Relaxed structures: HfPtGe2

Films of HfPtGe2 with (100) faces were cut to different thicknesses. Each has the bulk's composition, and bare surfaces. Indices refer to the conventional cell of the ordered crystal (Pmn21). The in-plane lattice was held at the bulk's, and all atoms relaxed.

The (100) surface of HfPtGe2 (Pmn21), 3.9 Å film, relaxed in PBE (GPAW):
8
Lattice="6.4816 0 0 0 5.853 0 0 0 14.928" pbc="T T F"
Ge 3.615 0.209 6.41
Ge 6.083 3.726 6.358
Hf 1.239 1.563 6.566
Pt 2.026 4.297 7.238
Pt 5.267 1.556 7.69
Hf 4.479 4.29 8.362
Ge 0.374 5.644 8.518
Ge 2.843 2.127 8.57

The (100) surface of HfPtGe2 (Pmn21), 5.8 Å film, relaxed in PBE (GPAW):
12
Lattice="6.4816 0 0 0 5.853 0 0 0 16.8559" pbc="T T F"
Ge 3.745 0.715 6.172
Ge 5.932 3.519 6.488
Pt 2.215 4.227 6.665
Hf 0.989 1.172 6.824
Pt 5.319 1.772 8.428
Ge 2.847 2.259 8.428
Ge 0.668 4.885 8.428
Hf 4.292 4.87 8.428
Hf 0.989 1.172 10.032
Pt 2.215 4.227 10.191
Ge 5.932 3.519 10.368
Ge 3.745 0.715 10.684
